NbTi2C2N (P3m1)

This crystal was built from HfTi2C2N (P3m1; itself made from TiC by substitution) by replacing Hf by Nb.

How was it computed?
r2SCAN: meta-GGA DFT (our DFT code), gave the structure
PBEsol: plane-wave DFT (our DFT code), relaxed for itself

Computing times, on virtual CPUs of a shared AMD EPYC server
Method | k-points | One run
r2SCAN (our DFT code) | 13×13×5 | 37 s on 1 CPU
PBEsol (our DFT code) | 13×13×5 | 22 s on 1 CPU
SCAN (VASP) | 13×13×5 | not given
HSE06 (our DFT code) | 11×11×4 | 68 s on 2 CPUs
HSE12+SOC (our DFT code) | 11×11×4 | 3.3 min on 8 CPUs
One run is the wall time to compute the 6-atom cell from scratch, at fixed geometry with those k-points, plus any analysis of its bands, orbitals and charges, which differs between methods.

The formation energy's elemental references include diamond-cubic C. The plasma energy is the unscreened one, from the bands' slopes on the Fermi surface, which was sampled on a fine grid of its own, and not on the k-mesh. It is not the plasmon's energy, which is shifted by transitions between bands. Among metals that have been measured, Drude fits to optical data mostly come within 10% of such values for simple and noble metals. They are up to about 40% lower for transition metals and their compounds, and lower still for strongly correlated ones. The mean over directions is a root mean square. The resistivity is only the part that phonons cause in a perfect, ordered crystal, by the Boltzmann equation with harmonic phonons and no thermal expansion. In tests, half of 74 compounds measured 1.1 to 2 times r2SCAN's value, or 1.2 to 2.1 times PBEsol's, in part from their defects. A quarter measured more, carbides often several times as much, and a few about a third less than was computed. The mean over directions is the inverse of the mean conductivity, and is near a polycrystal's value.

Where are the atoms?
The crystal is trigonal (P3m1). Its primitive cell in JSON:
{"lattice_angstrom": [[3.0845, 0.0, 0.0], [-1.5423, 2.6713, 0.0], [0.0, 0.0, 7.5333]], "species": ["C", "C", "N", "Ti", "Ti", "Nb"], "fractional": [[0.0, 0.0, 0.4953], [0.6667, 0.3333, 0.1616], [0.3333, 0.6667, 0.8396], [0.0, 0.0, 0.0096], [0.3333, 0.6667, 0.3332], [0.6667, 0.3333, 0.6606]]}

What does the calculation predict?
Formation energy (eV/atom): r2SCAN gives −1.188, PBEsol gives −1.117
Volume per atom (Å³): r2SCAN gives 10.35, PBEsol gives 10.11
Resistivity from phonons at 300 K (mean over directions), in μΩ cm: r2SCAN gives 34.6, PBEsol gives 26.6
Drude plasma energy (mean over directions), in eV: r2SCAN gives 5.14, PBEsol gives 5.42

It has no band gap in r2SCAN, and the states at the Fermi level are mainly Ti d and Nb d. It has none in HSE06 or HSE12+SOC either.

What is known of its stability?
At 0 K, r2SCAN finds no imaginary vibration in a supercell of 300 atoms.